Relaxed structures: CuAuInAlTe4

Biaxial strain was applied to CuAuInAlTe4 in the (110) plane. Positive strain is tensile. The atoms and the rest of the lattice relaxed, so that the only stress is the imposed one.

CuAuInAlTe4 (I-4), relaxed in HSE06 (our DFT code):
{"group": "I-4", "cell": {"a": 6.219, "c": 12.513}, "sites": [["Al", "2b", 0, 0, 0.5], ["Au", "2d", 0, 0.5, 0.75], ["Cu", "2c", 0, 0.5, 0.25], ["In", "2a", 0, 0, 0], ["Te", "8g", 0.2274, 0.2471, 0.3703]]}

CuAuInAlTe4 (I-4), relaxed in optPBE-vdW (VASP):
{"group": "I-4", "cell": {"a": 6.324, "c": 12.605}, "sites": [["Al", "2b", 0, 0, 0.5], ["Au", "2d", 0, 0.5, 0.75], ["Cu", "2c", 0, 0.5, 0.25], ["In", "2a", 0, 0, 0], ["Te", "8g", 0.2247, 0.7529, 0.3686]]}

CuAuInAlTe4 (I-4), relaxed in r2SCAN+rVV10+SOC (our DFT code):
{"group": "I-4", "cell": {"a": 6.193, "c": 12.357}, "sites": [["Al", "2b", 0, 0, 0.5], ["Au", "2d", 0, 0.5, 0.75], ["Cu", "2c", 0, 0.5, 0.25], ["In", "2a", 0, 0, 0], ["Te", "8g", 0.2261, 0.7519, 0.3681]]}

CuAuInAlTe4 (I-4), relaxed in HISS (our DFT code):
{"group": "I-4", "cell": {"a": 6.188, "c": 12.478}, "sites": [["Al", "2b", 0, 0, 0.5], ["Au", "2d", 0, 0.5, 0.75], ["Cu", "2c", 0, 0.5, 0.25], ["In", "2a", 0, 0, 0], ["Te", "8g", 0.2283, 0.2475, 0.371]]}

CuAuInAlTe4 (I-4), -1.6% biaxial strain in the (110) plane, relaxed in HSE06 (our DFT code):
{"group": "C2", "cell": {"a": 8.655, "b": 12.31, "c": 6.21, "beta": 134.17}, "sites": [["Al", "2a", 0, 0.5004, 0], ["Au", "2b", 0, 0.2538, 0.5], ["Cu", "2b", 0, 0.7512, 0.5], ["In", "2a", 0, 0.0012, 0], ["Te", "4c", 0.2272, 0.6285, 0.4741], ["Te", "4c", 0.248, 0.3682, 0.0209]]}

CuAuInAlTe4 (I-4), -1.6% biaxial strain in the (110) plane, relaxed in PBEsol (our DFT code):
{"group": "C2", "cell": {"a": 8.615, "b": 12.123, "c": 6.186, "beta": 134.12}, "sites": [["Al", "2a", 0, 0.5005, 0], ["Au", "2b", 0, 0.2535, 0.5], ["Cu", "2b", 0, 0.7517, 0.5], ["In", "2a", 0, 0.0013, 0], ["Te", "4c", 0.2257, 0.6315, 0.4743], ["Te", "4c", 0.2493, 0.365, 0.0235]]}

CuAuInAlTe4 (I-4), -1.6% biaxial strain in the (110) plane, relaxed in r2SCAN (our DFT code):
{"group": "C2", "cell": {"a": 8.665, "b": 12.241, "c": 6.218, "beta": 134.14}, "sites": [["Al", "2a", 0, 0.5002, 0], ["Au", "2b", 0, 0.2548, 0.5], ["Cu", "2b", 0, 0.7507, 0.5], ["In", "2a", 0, 0.0013, 0], ["Te", "4c", 0.2259, 0.6298, 0.4732], ["Te", "4c", 0.2496, 0.3666, 0.0246]]}

CuAuInAlTe4 (I-4), -1.6% biaxial strain in the (110) plane, relaxed in optPBE-vdW (VASP):
{"group": "C2", "cell": {"a": 8.801, "b": 12.402, "c": 6.319, "beta": 134.12}, "sites": [["Al", "2a", 0, 0.5003, 0], ["Au", "2b", 0, 0.2549, 0.5], ["Cu", "2b", 0, 0.7508, 0.5], ["In", "2a", 0, 0.0013, 0], ["Te", "4c", 0.2249, 0.6299, 0.4711], ["Te", "4c", 0.2484, 0.3665, 0.0242]]}

CuAuInAlTe4 (I-4), -1.6% biaxial strain in the (110) plane, relaxed in r2SCAN+rVV10+SOC (our DFT code):
{"group": "C2", "cell": {"a": 8.618, "b": 12.16, "c": 6.188, "beta": 134.12}, "sites": [["Al", "2a", 0, 0.5003, 0], ["Au", "2b", 0, 0.2547, 0.5], ["Cu", "2b", 0, 0.751, 0.5], ["In", "2a", 0, 0.0014, 0], ["Te", "4c", 0.2263, 0.6303, 0.4735], ["Te", "4c", 0.2493, 0.366, 0.0236]]}

CuAuInAlTe4 (I-4), -1.6% biaxial strain in the (110) plane, relaxed in HISS (our DFT code):
{"group": "C2", "cell": {"a": 8.612, "b": 12.278, "c": 6.178, "beta": 134.18}, "sites": [["Al", "2a", 0, 0.5003, 0], ["Au", "2b", 0, 0.2536, 0.5], ["Cu", "2b", 0, 0.7514, 0.5], ["In", "2a", 0, 0.0012, 0], ["Te", "4c", 0.228, 0.6279, 0.4753], ["Te", "4c", 0.2484, 0.3689, 0.0204]]}

CuAuInAlTe4 (I-4), -0.8% biaxial strain in the (110) plane, relaxed in HSE06 (our DFT code):
{"group": "C2", "cell": {"a": 8.726, "b": 12.41, "c": 6.214, "beta": 134.59}, "sites": [["Al", "2a", 0, 0.5001, 0], ["Au", "2b", 0, 0.2522, 0.5], ["Cu", "2b", 0, 0.7503, 0.5], ["In", "2a", 0, 0.0006, 0], ["Te", "4c", 0.2275, 0.6291, 0.4742], ["Te", "4c", 0.2478, 0.3693, 0.0207]]}

CuAuInAlTe4 (I-4), -0.8% biaxial strain in the (110) plane, relaxed in PBEsol (our DFT code):
{"group": "C2", "cell": {"a": 8.685, "b": 12.222, "c": 6.189, "beta": 134.56}, "sites": [["Al", "2a", 0, 0.5003, 0], ["Au", "2b", 0, 0.2515, 0.5], ["Cu", "2b", 0, 0.751, 0.5], ["In", "2a", 0, 0.0006, 0], ["Te", "4c", 0.2257, 0.6323, 0.4746], ["Te", "4c", 0.2489, 0.366, 0.0229]]}

CuAuInAlTe4 (I-4), -0.8% biaxial strain in the (110) plane, relaxed in r2SCAN (our DFT code):
{"group": "C2", "cell": {"a": 8.736, "b": 12.34, "c": 6.222, "beta": 134.58}, "sites": [["Al", "2a", 0, 0.5001, 0], ["Au", "2b", 0, 0.2522, 0.5], ["Cu", "2b", 0, 0.7505, 0.5], ["In", "2a", 0, 0.0006, 0], ["Te", "4c", 0.2256, 0.6306, 0.4736], ["Te", "4c", 0.2488, 0.3677, 0.0235]]}

CuAuInAlTe4 (I-4), -0.8% biaxial strain in the (110) plane, relaxed in optPBE-vdW (VASP):
{"group": "C2", "cell": {"a": 8.872, "b": 12.502, "c": 6.321, "beta": 134.56}, "sites": [["Al", "2a", 0, 0.5001, 0], ["Au", "2b", 0, 0.2523, 0.5], ["Cu", "2b", 0, 0.7504, 0.5], ["In", "2a", 0, 0.0006, 0], ["Te", "4c", 0.2247, 0.6307, 0.4714], ["Te", "4c", 0.2477, 0.3676, 0.0233]]}

CuAuInAlTe4 (I-4), -0.8% biaxial strain in the (110) plane, relaxed in r2SCAN+rVV10+SOC (our DFT code):
{"group": "C2", "cell": {"a": 8.688, "b": 12.258, "c": 6.19, "beta": 134.56}, "sites": [["Al", "2a", 0, 0.5001, 0], ["Au", "2b", 0, 0.2523, 0.5], ["Cu", "2b", 0, 0.7505, 0.5], ["In", "2a", 0, 0.0007, 0], ["Te", "4c", 0.2262, 0.6311, 0.4738], ["Te", "4c", 0.2487, 0.3671, 0.0228]]}

CuAuInAlTe4 (I-4), -0.8% biaxial strain in the (110) plane, relaxed in HISS (our DFT code):
{"group": "C2", "cell": {"a": 8.682, "b": 12.377, "c": 6.183, "beta": 134.59}, "sites": [["Al", "2a", 0, 0.5001, 0], ["Au", "2b", 0, 0.2519, 0.5], ["Cu", "2b", 0, 0.7506, 0.5], ["In", "2a", 0, 0.0006, 0], ["Te", "4c", 0.2282, 0.6285, 0.4756], ["Te", "4c", 0.248, 0.37, 0.02]]}

CuAuInAlTe4 (I-4), +0.8% biaxial strain in the (110) plane, relaxed in HSE06 (our DFT code):
{"group": "C2", "cell": {"a": 8.743, "b": 12.61, "c": 6.226, "beta": 134.6}, "sites": [["Al", "2a", 0, 0.4999, 0], ["Au", "2b", 0, 0.7479, 0.5], ["Cu", "2b", 0, 0.2497, 0.5], ["In", "2a", 0, 0.9995, 0], ["Te", "4c", 0.2278, 0.3713, 0.4742], ["Te", "4c", 0.2474, 0.6303, 0.0198]]}

CuAuInAlTe4 (I-4), +0.8% biaxial strain in the (110) plane, relaxed in PBEsol (our DFT code):
{"group": "C2", "cell": {"a": 8.694, "b": 12.419, "c": 6.194, "beta": 134.57}, "sites": [["Al", "2a", 0, 0.4998, 0], ["Au", "2b", 0, 0.7485, 0.5], ["Cu", "2b", 0, 0.2491, 0.5], ["In", "2a", 0, 0.9994, 0], ["Te", "4c", 0.226, 0.3679, 0.4745], ["Te", "4c", 0.2488, 0.6337, 0.0226]]}

CuAuInAlTe4 (I-4), +0.8% biaxial strain in the (110) plane, relaxed in r2SCAN (our DFT code):
{"group": "C2", "cell": {"a": 8.748, "b": 12.539, "c": 6.231, "beta": 134.58}, "sites": [["Al", "2a", 0, 0.4999, 0], ["Au", "2b", 0, 0.7475, 0.5], ["Cu", "2b", 0, 0.2498, 0.5], ["In", "2a", 0, 0.9994, 0], ["Te", "4c", 0.226, 0.3697, 0.4735], ["Te", "4c", 0.2487, 0.632, 0.0232]]}

CuAuInAlTe4 (I-4), +0.8% biaxial strain in the (110) plane, relaxed in optPBE-vdW (VASP):
{"group": "C2", "cell": {"a": 8.885, "b": 12.704, "c": 6.328, "beta": 134.58}, "sites": [["Al", "2a", 0, 0.4999, 0], ["Au", "2b", 0, 0.7475, 0.5], ["Cu", "2b", 0, 0.2499, 0.5], ["In", "2a", 0, 0.9994, 0], ["Te", "4c", 0.225, 0.3696, 0.4713], ["Te", "4c", 0.2476, 0.6321, 0.0231]]}

CuAuInAlTe4 (I-4), +0.8% biaxial strain in the (110) plane, relaxed in r2SCAN+rVV10+SOC (our DFT code):
{"group": "C2", "cell": {"a": 8.698, "b": 12.456, "c": 6.196, "beta": 134.57}, "sites": [["Al", "2a", 0, 0.4999, 0], ["Au", "2b", 0, 0.7477, 0.5], ["Cu", "2b", 0, 0.2496, 0.5], ["In", "2a", 0, 0.9994, 0], ["Te", "4c", 0.2265, 0.3691, 0.4738], ["Te", "4c", 0.2485, 0.6326, 0.0224]]}

CuAuInAlTe4 (I-4), +0.8% biaxial strain in the (110) plane, relaxed in HISS (our DFT code):
{"group": "C2", "cell": {"a": 8.699, "b": 12.577, "c": 6.195, "beta": 134.6}, "sites": [["Al", "2a", 0, 0.5001, 0], ["Au", "2b", 0, 0.7518, 0.5], ["Cu", "2b", 0, 0.2505, 0.5], ["In", "2a", 0, 0.0005, 0], ["Te", "4c", 0.2285, 0.3705, 0.9809], ["Te", "4c", 0.247, 0.628, 0.4756]]}

CuAuInAlTe4 (I-4), +1.6% biaxial strain in the (110) plane, relaxed in HSE06 (our DFT code):
{"group": "C2", "cell": {"a": 8.693, "b": 12.71, "c": 6.233, "beta": 134.21}, "sites": [["Al", "2a", 0, 0.5002, 0], ["Au", "2b", 0, 0.7537, 0.5], ["Cu", "2b", 0, 0.2508, 0.5], ["In", "2a", 0, 0.001, 0], ["Te", "4c", 0.2278, 0.3693, 0.9805], ["Te", "4c", 0.2459, 0.6278, 0.4739]]}

CuAuInAlTe4 (I-4), +1.6% biaxial strain in the (110) plane, relaxed in PBEsol (our DFT code):
{"group": "C2", "cell": {"a": 8.637, "b": 12.518, "c": 6.199, "beta": 134.15}, "sites": [["Al", "2a", 0, 0.4996, 0], ["Au", "2b", 0, 0.7467, 0.5], ["Cu", "2b", 0, 0.2486, 0.5], ["In", "2a", 0, 0.9989, 0], ["Te", "4c", 0.2262, 0.3687, 0.4742], ["Te", "4c", 0.2489, 0.6344, 0.0227]]}

CuAuInAlTe4 (I-4), +1.6% biaxial strain in the (110) plane, relaxed in r2SCAN (our DFT code):
{"group": "C2", "cell": {"a": 8.694, "b": 12.639, "c": 6.237, "beta": 134.17}, "sites": [["Al", "2a", 0, 0.4999, 0], ["Au", "2b", 0, 0.7451, 0.5], ["Cu", "2b", 0, 0.2497, 0.5], ["In", "2a", 0, 0.9989, 0], ["Te", "4c", 0.2265, 0.3706, 0.4731], ["Te", "4c", 0.2492, 0.6326, 0.0237]]}

CuAuInAlTe4 (I-4), +1.6% biaxial strain in the (110) plane, relaxed in optPBE-vdW (VASP):
{"group": "C2", "cell": {"a": 8.826, "b": 12.805, "c": 6.333, "beta": 134.16}, "sites": [["Al", "2a", 0, 0.4999, 0], ["Au", "2b", 0, 0.7443, 0.5], ["Cu", "2b", 0, 0.2502, 0.5], ["In", "2a", 0, 0.999, 0], ["Te", "4c", 0.2258, 0.3705, 0.4708], ["Te", "4c", 0.2482, 0.6328, 0.0242]]}

CuAuInAlTe4 (I-4), +1.6% biaxial strain in the (110) plane, relaxed in LDA (GPAW):
{"group": "C2", "cell": {"a": 8.538, "b": 12.384, "c": 6.128, "beta": 134.15}, "sites": [["Al", "2a", 0, 0.4996, 0], ["Au", "2b", 0, 0.747, 0.5], ["Cu", "2b", 0, 0.2484, 0.5], ["In", "2a", 0, 0.9989, 0], ["Te", "4c", 0.2265, 0.3685, 0.4761], ["Te", "4c", 0.2498, 0.1346, 0.9765]]}

CuAuInAlTe4 (I-4), +1.6% biaxial strain in the (110) plane, relaxed in r2SCAN+rVV10+SOC (our DFT code):
{"group": "C2", "cell": {"a": 8.642, "b": 12.555, "c": 6.201, "beta": 134.15}, "sites": [["Al", "2a", 0, 0.4999, 0], ["Au", "2b", 0, 0.7453, 0.5], ["Cu", "2b", 0, 0.2494, 0.5], ["In", "2a", 0, 0.9988, 0], ["Te", "4c", 0.2269, 0.37, 0.4734], ["Te", "4c", 0.2489, 0.6333, 0.0228]]}

CuAuInAlTe4 (I-4), +1.6% biaxial strain in the (110) plane, relaxed in HISS (our DFT code):
{"group": "C2", "cell": {"a": 8.65, "b": 12.677, "c": 6.202, "beta": 134.21}, "sites": [["Al", "2a", 0, 0.4998, 0], ["Au", "2b", 0, 0.7465, 0.5], ["Cu", "2b", 0, 0.249, 0.5], ["In", "2a", 0, 0.999, 0], ["Te", "4c", 0.2289, 0.3729, 0.4753], ["Te", "4c", 0.2476, 0.6299, 0.0189]]}

CuAuInAlTe4 (I-4), +1.6% biaxial strain in the (110) plane, other dimensions held, relaxed in HSE06 (our DFT code):
{"group": "C2", "cell": {"a": 8.796, "b": 12.71, "c": 6.27, "beta": 134.55}, "sites": [["Al", "2a", 0, 0.5001, 0], ["Au", "2b", 0, 0.7521, 0.5], ["Cu", "2b", 0, 0.2504, 0.5], ["In", "2a", 0, 0.0006, 0], ["Te", "4c", 0.228, 0.37, 0.9812], ["Te", "4c", 0.2461, 0.6284, 0.4742]]}

CuAuInAlTe4 (I-4), +1.6% biaxial strain in the (110) plane, other dimensions held, relaxed in PBEsol (our DFT code):
{"group": "C2", "cell": {"a": 8.756, "b": 12.518, "c": 6.241, "beta": 134.55}, "sites": [["Al", "2a", 0, 0.5003, 0], ["Au", "2b", 0, 0.7514, 0.5], ["Cu", "2b", 0, 0.2509, 0.5], ["In", "2a", 0, 0.0006, 0], ["Te", "4c", 0.2265, 0.3662, 0.9782], ["Te", "4c", 0.2482, 0.6322, 0.4745]]}

CuAuInAlTe4 (I-4), +1.6% biaxial strain in the (110) plane, other dimensions held, relaxed in r2SCAN (our DFT code):
{"group": "C2", "cell": {"a": 8.806, "b": 12.639, "c": 6.277, "beta": 134.55}, "sites": [["Al", "2a", 0, 0.4999, 0], ["Au", "2b", 0, 0.7475, 0.5], ["Cu", "2b", 0, 0.2497, 0.5], ["In", "2a", 0, 0.9994, 0], ["Te", "4c", 0.2262, 0.3698, 0.4735], ["Te", "4c", 0.2483, 0.6319, 0.0225]]}

CuAuInAlTe4 (I-4), +1.6% biaxial strain in the (110) plane, other dimensions held, relaxed in optPBE-vdW (VASP):
{"group": "C2", "cell": {"a": 8.944, "b": 12.805, "c": 6.375, "beta": 134.55}, "sites": [["Al", "2a", 0, 0.4999, 0], ["Au", "2b", 0, 0.7475, 0.5], ["Cu", "2b", 0, 0.2497, 0.5], ["In", "2a", 0, 0.9995, 0], ["Te", "4c", 0.2252, 0.3697, 0.4711], ["Te", "4c", 0.247, 0.632, 0.0223]]}

CuAuInAlTe4 (I-4), +1.6% biaxial strain in the (110) plane, other dimensions held, relaxed in r2SCAN+rVV10+SOC (our DFT code):
{"group": "C2", "cell": {"a": 8.758, "b": 12.555, "c": 6.243, "beta": 134.55}, "sites": [["Al", "2a", 0, 0.5001, 0], ["Au", "2b", 0, 0.7524, 0.5], ["Cu", "2b", 0, 0.2503, 0.5], ["In", "2a", 0, 0.0006, 0], ["Te", "4c", 0.2265, 0.3674, 0.9783], ["Te", "4c", 0.247, 0.6308, 0.4738]]}

CuAuInAlTe4 (I-4), +1.6% biaxial strain in the (110) plane, other dimensions held, relaxed in HISS (our DFT code):
{"group": "C2", "cell": {"a": 8.752, "b": 12.677, "c": 6.238, "beta": 134.55}, "sites": [["Al", "2a", 0, 0.4999, 0], ["Au", "2b", 0, 0.7481, 0.5], ["Cu", "2b", 0, 0.2494, 0.5], ["In", "2a", 0, 0.9995, 0], ["Te", "4c", 0.2291, 0.3724, 0.4757], ["Te", "4c", 0.2471, 0.6292, 0.0181]]}
